Relaxed structures: Hf4NbCN4

One point defect at a time was put into Hf4NbCN4: N vacancy (site 4 of 4); Nb-on-Hf antisite (site 4 of 4); O interstitial. The perfect cell has 30 atoms. Its lattice was held, and the atoms relaxed.

Hf4NbCN4 (Cm), relaxed in r2SCAN:
{"group": "Cm", "cell": {"a": 5.547, "b": 3.203, "c": 13.17, "beta": 98.07}, "sites": [["C", "2a", 0.3991, 0.5, 0.6974], ["Hf", "2a", 0.0009, 0, 0.0022], ["Hf", "2a", 0.0981, 0.5, 0.7942], ["Hf", "2a", 0.3009, 0.5, 0.4029], ["Hf", "2a", 0.4, 0, 0.2002], ["N", "2a", 0.101, 0, 0.3028], ["N", "2a", 0.2, 0.5, 0.1], ["N", "2a", 0.3007, 0, 0.9023], ["N", "2a", 0.4987, 0, 0.496], ["Nb", "2a", 0.2006, 0, 0.6021]]}

Hf4NbCN4 (Cm), relaxed in PBEsol:
{"group": "Cm", "cell": {"a": 5.512, "b": 3.183, "c": 13.093, "beta": 98.07}, "sites": [["C", "2a", 0.3988, 0.5, 0.6964], ["Hf", "2a", 0.0006, 0, 0.0017], ["Hf", "2a", 0.0984, 0.5, 0.7949], ["Hf", "2a", 0.3009, 0.5, 0.4029], ["Hf", "2a", 0.4001, 0, 0.2006], ["N", "2a", 0.1009, 0, 0.3026], ["N", "2a", 0.2002, 0.5, 0.1003], ["N", "2a", 0.3004, 0, 0.9014], ["N", "2a", 0.4994, 0, 0.4981], ["Nb", "2a", 0.2003, 0, 0.6011]]}

A neutral N vacancy (site 4 of 4) in Hf4NbCN4 (Cm), 30-atom cell, relaxed in r2SCAN:
29
Lattice="4.804 2.7736 0 0 5.5472 0 0 -1.8491 13.0398" pbc="T T T"
N 1.597 0.922 1.292
N 0.004 3.696 1.292
N 3.203 3.705 1.291
Hf 0.002 1.849 2.661
Hf 3.203 1.851 2.684
Hf 1.599 4.623 2.661
C 1.605 2.772 3.944
C 4.8 2.772 3.944
C 3.203 5.551 3.954
Nb 1.569 0.914 5.193
Nb 0.032 3.687 5.193
Nb 3.203 3.723 5.188
N 3.203 1.841 6.568
N 1.612 4.627 6.57
N 4.793 4.627 6.57
Hf 0.001 -0.001 7.796
Hf 1.601 2.773 7.796
Hf 3.203 5.546 7.805
N 1.594 0.93 9.081
N 0.007 3.704 9.081
N 3.203 3.685 9.082
Hf 0.026 1.834 10.42
Hf 3.203 1.875 10.422
Hf 1.576 4.608 10.42
N 1.602 2.773 11.73
N 4.803 2.773 11.73
Hf 1.565 0.945 13.019
Hf 0.037 3.719 13.019
Hf 3.203 3.657 13.021

A neutral N vacancy (site 4 of 4) in Hf4NbCN4 (Cm), 30-atom cell, relaxed in PBEsol:
29
Lattice="4.7739 2.7562 0 0 5.5125 0 0 -1.8375 12.9637" pbc="T T T"
N 1.59 0.918 1.287
N 0.001 3.674 1.287
N 3.183 3.677 1.286
Hf 0.002 1.837 2.647
Hf 3.183 1.839 2.649
Hf 1.59 4.594 2.647
C 1.596 2.754 3.932
C 4.769 2.754 3.932
C 3.183 5.518 3.941
Nb 1.569 0.913 5.175
Nb 0.022 3.669 5.175
Nb 3.183 3.687 5.172
N 3.183 1.83 6.504
N 1.601 4.598 6.507
N 4.764 4.598 6.507
Hf 0.002 0 7.743
Hf 1.589 2.757 7.743
Hf 3.183 5.511 7.756
N 1.59 0.92 9.039
N 0.001 3.676 9.039
N 3.183 3.671 9.039
Hf 0.041 1.814 10.349
Hf 3.183 1.883 10.349
Hf 1.55 4.57 10.349
N 1.592 2.756 11.659
N 4.773 2.756 11.659
Hf 1.544 0.946 12.955
Hf 3.183 3.621 12.957
Hf 0.048 3.702 12.955

A neutral Nb-on-Hf antisite (site 4 of 4) in Hf4NbCN4 (Cm), 30-atom cell, relaxed in r2SCAN:
30
Lattice="4.804 2.7736 0 0 5.5472 0 0 -1.8491 13.0398" pbc="T T T"
N 1.601 0.926 1.259
N 3.203 3.698 1.254
N 4.804 6.471 1.254
Hf 0 1.848 2.689
Hf 3.203 1.848 2.689
Hf 1.601 4.622 2.689
C 1.601 2.774 3.943
C 4.802 2.774 3.942
C 3.205 5.547 3.942
Nb 1.601 0.928 5.194
Nb 3.207 3.698 5.184
Nb 4.8 6.471 5.184
N 3.204 1.85 6.593
N 1.601 4.62 6.575
N 4.803 4.623 6.593
Hf 0.019 -0.011 7.794
Hf 1.601 2.796 7.794
Hf 3.184 5.537 7.794
N 1.601 0.968 9.092
N 3.239 3.677 9.092
N 4.768 6.451 9.092
Hf 3.203 1.849 10.413
Hf 4.803 4.622 10.413
Nb 1.601 4.622 10.477
N 1.601 2.704 11.746
N 4.744 2.808 11.745
N 3.263 5.582 11.745
Hf 1.601 0.899 12.992
Hf 0.021 3.711 12.994
Hf 3.182 3.711 12.994

A neutral Nb-on-Hf antisite (site 4 of 4) in Hf4NbCN4 (Cm), 30-atom cell, relaxed in PBEsol:
30
Lattice="4.7739 2.7562 0 0 5.5125 0 0 -1.8375 12.9637" pbc="T T T"
N 1.591 0.92 1.261
N 0 3.675 1.261
N 3.183 3.675 1.261
Hf 0.001 1.836 2.662
Hf 3.182 1.836 2.662
Hf 1.591 4.594 2.66
C 1.591 2.756 3.934
C 4.772 2.756 3.932
C 3.184 5.513 3.932
Nb 1.591 0.919 5.177
Nb 3.184 3.676 5.168
Nb 4.773 6.432 5.168
N 3.184 1.837 6.526
N 1.591 4.591 6.514
N 4.773 4.594 6.526
Hf 0.016 -0.009 7.754
Hf 1.591 2.776 7.753
Hf 3.167 5.504 7.754
N 1.591 0.948 9.043
N 3.206 3.661 9.044
N 4.75 6.417 9.044
Hf 0 1.837 10.353
Hf 3.183 1.837 10.353
Nb 1.591 4.593 10.391
N 1.591 2.714 11.668
N 4.738 2.777 11.665
N 3.219 5.533 11.665
Hf 1.591 0.902 12.922
Hf 0.014 3.684 12.923
Hf 3.169 3.684 12.923

A neutral O interstitial in Hf4NbCN4 (Cm), 30-atom cell, relaxed in r2SCAN:
31
Lattice="4.804 2.7736 0 0 5.5472 0 0 -1.8491 13.0398" pbc="T T T"
N 1.325 1.083 1.161
N 3.202 3.384 1.169
N 0.276 3.857 1.161
O 3.203 5.552 1.918
Hf 0.01 1.84 2.723
Hf 3.202 1.865 2.725
Hf 1.591 4.613 2.722
C 1.602 2.772 3.94
C 4.803 2.773 3.941
C 3.203 5.544 4.282
Nb 1.555 0.95 5.227
Nb 3.201 3.645 5.225
Nb 0.048 3.726 5.226
N 0.018 1.837 6.62
N 3.203 1.871 6.62
N 1.584 4.611 6.62
Hf 0.004 -0.003 7.842
Hf 1.597 2.771 7.842
Hf 3.203 5.552 7.755
N 1.613 0.918 9.063
N 3.203 3.71 9.111
N 4.792 6.465 9.063
Hf 3.203 1.808 10.391
Hf 0.022 1.872 10.388
Hf 1.579 4.646 10.388
N 1.627 2.788 11.691
N 4.778 2.788 11.69
N 3.203 5.519 11.702
Hf 3.203 3.703 12.929
Hf 1.605 0.922 12.998
Hf 4.8 6.469 12.998

A neutral O interstitial in Hf4NbCN4 (Cm), 30-atom cell, relaxed in PBEsol:
31
Lattice="4.7739 2.7562 0 0 5.5125 0 0 -1.8375 12.9637" pbc="T T T"
N 1.347 1.057 1.165
N 3.182 3.398 1.172
N 0.245 3.814 1.164
O 3.183 5.518 1.943
Hf 0.022 1.823 2.693
Hf 3.183 1.866 2.696
Hf 1.57 4.579 2.692
C 0 0 3.937
C 1.591 2.756 3.937
C 3.183 5.51 4.243
Nb 1.555 0.94 5.211
Nb 3.182 3.633 5.209
Nb 0.037 3.698 5.211
N 0.017 1.828 6.553
N 3.183 1.856 6.554
N 1.575 4.584 6.553
Hf 3.183 5.514 7.717
Hf 0.001 0 7.788
Hf 1.591 2.756 7.788
N 1.599 0.914 9.02
N 4.766 6.426 9.02
N 3.183 3.684 9.053
Hf 3.183 1.809 10.328
Hf 0.012 1.853 10.327
Hf 1.579 4.609 10.327
N 1.613 2.768 11.618
N 4.752 2.768 11.618
N 3.183 5.486 11.628
Hf 1.595 0.915 12.911
Hf 3.183 3.677 12.877
Hf 4.77 6.427 12.911
